Relaxed structures: Pb2HfTiO6

Biaxial strain was applied to Pb2HfTiO6 in the (110) plane. Positive strain is tensile. Indices refer to the conventional cell of the ordered crystal (P4mm). On the tetragonal axes of the simpler crystal in which Ti and Hf aren't told apart, (110) is of the type {100}. The atoms and the rest of the lattice relaxed, so that the only stress is the imposed one.

Pb2HfTiO6 (P4mm), relaxed in PBEsol (VASP):
{"group": "P4mm", "cell": {"a": 5.631, "c": 4.188}, "sites": [["Hf", "1b", 0.5, 0.5, 0.5643], ["O", "1a", 0, 0, 0.1225], ["O", "1b", 0.5, 0.5, 0.0897], ["O", "4d", 0.2428, 0.2428, 0.6279], ["Pb", "2c", 0, 0.5, 0.0032], ["Ti", "1a", 0, 0, 0.5445]]}

Pb2HfTiO6 (P4mm), -1.6% biaxial strain in the (110) plane, relaxed in PBEsol (VASP):
{"group": "Cmm2", "cell": {"a": 7.836, "b": 8.053, "c": 4.12}, "sites": [["Hf", "2b", 0, 0.5, 0.5674], ["O", "2a", 0, 0, 0.1155], ["O", "2b", 0, 0.5, 0.087], ["O", "4d", 0.2419, 0, 0.6301], ["O", "4e", 0, 0.2436, 0.6209], ["Pb", "4c", 0.25, 0.25, 0.0104], ["Ti", "2a", 0, 0, 0.5463]]}

Pb2HfTiO6 (P4mm), -0.8% biaxial strain in the (110) plane, relaxed in PBEsol (VASP):
{"group": "Cmm2", "cell": {"a": 7.9, "b": 8.008, "c": 4.154}, "sites": [["Hf", "2b", 0, 0.5, 0.5661], ["O", "2a", 0, 0, 0.119], ["O", "2b", 0, 0.5, 0.0883], ["O", "4d", 0.2424, 0, 0.6288], ["O", "4e", 0, 0.2432, 0.6244], ["Pb", "4c", 0.25, 0.25, 0.0069], ["Ti", "2a", 0, 0, 0.5454]]}

Pb2HfTiO6 (P4mm), +0.8% biaxial strain in the (110) plane, relaxed in PBEsol (VASP):
{"group": "Cmm2", "cell": {"a": 7.92, "b": 8.027, "c": 4.221}, "sites": [["Hf", "2b", 0, 0.5, 0.4376], ["O", "2a", 0, 0, 0.8741], ["O", "2b", 0, 0.5, 0.9086], ["O", "4d", 0.2425, 0, 0.3687], ["O", "4e", 0, 0.2434, 0.3731], ["Pb", "4c", 0.25, 0.25, 0.0003], ["Ti", "2a", 0, 0, 0.4565]]}

Pb2HfTiO6 (P4mm), +1.6% biaxial strain in the (110) plane, relaxed in PBEsol (VASP):
{"group": "Cmm2", "cell": {"a": 7.877, "b": 8.091, "c": 4.254}, "sites": [["Hf", "2b", 0, 0.5, 0.4399], ["O", "2a", 0, 0, 0.8706], ["O", "2b", 0, 0.5, 0.9067], ["O", "4d", 0.2422, 0, 0.3652], ["O", "4e", 0, 0.2439, 0.374], ["Pb", "4c", 0.25, 0.25, 0.004], ["Ti", "2a", 0, 0, 0.4574]]}

Pb2HfTiO6 (P4mm), +1.6% biaxial strain in the (110) plane, other dimensions held, relaxed in PBEsol (VASP):
{"group": "Cmm2", "cell": {"a": 7.963, "b": 8.091, "c": 4.254}, "sites": [["Hf", "2b", 0, 0.5, 0.4383], ["O", "2a", 0, 0, 0.8689], ["O", "2b", 0, 0.5, 0.9056], ["O", "4d", 0.2426, 0, 0.3674], ["O", "4e", 0, 0.2437, 0.372], ["Pb", "4c", 0.25, 0.25, 0.0065], ["Ti", "2a", 0, 0, 0.4564]]}
